Relaxed structures: Mo3ReSe8

In Mo3ReSe8, one Se atom in 16 (site 4 of 4) was replaced by P or As. All runs used one cell of 24 atoms, in which the atoms and the lattice relaxed.

Mo3ReSe8 (Imm2), relaxed in r2SCAN+D3(BJ):
{"group": "Imm2", "cell": {"a": 3.282, "b": 26.028, "c": 5.73}, "sites": [["Mo", "2a", 0, 0, 0.6908], ["Mo", "4d", 0, 0.2501, 0.3339], ["Re", "2b", 0, 0.5, 0.6414], ["Se", "4d", 0, 0.0604, 0.334], ["Se", "4d", 0, 0.1863, 0.6662], ["Se", "4d", 0, 0.3138, 0.6672], ["Se", "4d", 0, 0.4333, 0.3325]]}

Mo3ReSe8 (Imm2), relaxed in rVV10:
{"group": "Imm2", "cell": {"a": 3.333, "b": 26.288, "c": 5.822}, "sites": [["Mo", "2a", 0, 0, 0.6921], ["Mo", "4d", 0, 0.2501, 0.3338], ["Re", "2b", 0, 0.5, 0.6404], ["Se", "4d", 0, 0.061, 0.3346], ["Se", "4d", 0, 0.1857, 0.6659], ["Se", "4d", 0, 0.3144, 0.6671], ["Se", "4d", 0, 0.4324, 0.3324]]}

P substituting for Se (site 4 of 4) in Mo3ReSe8 (Imm2), 1 in 16, relaxed in r2SCAN+D3(BJ):
24
Lattice="-6.5872 0 0 -3.2936 0.0022 5.6849 -1.6468 12.9493 -2.8376" pbc="T T T"
P -6.587 11.333 -1.89
Se -3.294 11.341 -1.829
Se -4.94 4.824 -0.951
Se -4.942 8.145 -0.952
Se -1.645 8.147 -0.952
Re -8.102 12.932 -0.972
Re -5.072 12.932 -0.972
Se -1.647 4.821 -0.948
Se -4.94 1.718 0.942
Mo -8.234 6.485 0.945
Mo -4.94 6.483 0.946
Se -8.249 11.286 0.934
Se -4.926 11.286 0.934
Se -1.647 1.565 0.985
Se -6.589 4.826 1.893
Se -3.292 4.825 1.893
Se -6.587 8.145 1.893
Se -3.294 8.146 1.894
Mo -6.587 12.918 1.882
Mo -9.881 12.94 1.974
Se -6.582 1.622 3.787
Se -3.299 1.623 3.787
Mo -9.882 6.486 3.79
Mo -6.586 6.485 3.791

P substituting for Se (site 4 of 4) in Mo3ReSe8 (Imm2), 1 in 16, relaxed in rVV10:
24
Lattice="-6.6941 0 0.0001 -3.3471 0.0024 5.7786 -1.6734 13.0703 -2.8839" pbc="T T T"
P -6.694 11.423 -1.922
Se -3.347 11.429 -1.861
Se -1.673 4.848 -0.963
Se -5.021 4.852 -0.967
Se -5.023 8.237 -0.968
Se -1.671 8.239 -0.968
Re -8.227 13.051 -0.991
Re -5.161 13.051 -0.991
Se -1.674 1.598 1
Se -5.021 1.762 0.957
Mo -8.368 6.545 0.96
Mo -5.02 6.542 0.962
Se -8.383 11.376 0.953
Se -5.005 11.375 0.953
Se -6.696 4.855 1.925
Se -3.345 4.854 1.925
Se -6.694 8.236 1.924
Se -3.348 8.238 1.926
Mo -6.694 13.039 1.914
Mo -10.041 13.06 2.015
Se -6.69 1.654 3.851
Se -3.352 1.654 3.851
Mo -10.043 6.546 3.852
Mo -6.692 6.546 3.854

As substituting for Se (site 4 of 4) in Mo3ReSe8 (Imm2), 1 in 16, relaxed in r2SCAN+D3(BJ):
24
Lattice="-6.593 0 0 -3.2965 0.0011 5.6894 -1.6482 12.9955 -2.8423" pbc="T T T"
As -6.593 11.253 -1.901
Se -3.296 11.41 -1.835
Se -4.946 4.84 -0.952
Se -4.944 8.159 -0.951
Se -1.649 8.161 -0.951
Se -1.648 4.838 -0.95
Se -4.945 1.716 0.939
Mo -8.241 6.499 0.946
Mo -4.945 6.497 0.947
Se -8.253 11.35 0.935
Se -4.933 11.35 0.935
Se -1.648 1.586 0.987
Re -6.472 0.005 1.878
Re -3.418 0.005 1.878
Se -6.594 4.84 1.894
Se -3.296 4.841 1.895
Se -6.593 8.161 1.895
Se -3.297 8.159 1.892
Mo -6.593 12.985 1.879
Se -6.585 1.647 3.791
Se -3.304 1.647 3.791
Mo -9.891 6.502 3.792
Mo -6.592 6.499 3.792
Mo -8.241 0.011 4.793

As substituting for Se (site 4 of 4) in Mo3ReSe8 (Imm2), 1 in 16, relaxed in rVV10:
24
Lattice="-6.6995 -0.0001 0.0002 -3.3499 0.001 5.7836 -1.6747 13.1202 -2.8894" pbc="T T T"
As -6.699 11.332 -1.934
Se -3.349 11.502 -1.868
Se -5.025 4.87 -0.969
Se -1.674 4.867 -0.966
Se -5.024 8.252 -0.967
Se -1.676 8.254 -0.967
Se -1.675 1.622 1.002
Se -5.024 1.759 0.953
Mo -8.374 6.56 0.961
Mo -5.025 6.558 0.962
Se -8.386 11.444 0.953
Se -5.013 11.443 0.953
Re -6.572 0.004 1.907
Re -3.477 0.004 1.907
Se -6.701 4.87 1.925
Se -3.349 4.871 1.926
Se -6.699 8.255 1.926
Se -3.35 8.252 1.923
Mo -6.699 13.111 1.911
Se -6.692 1.681 3.855
Se -3.358 1.682 3.856
Mo -10.051 6.564 3.855
Mo -6.698 6.561 3.854
Mo -8.375 0.013 4.878
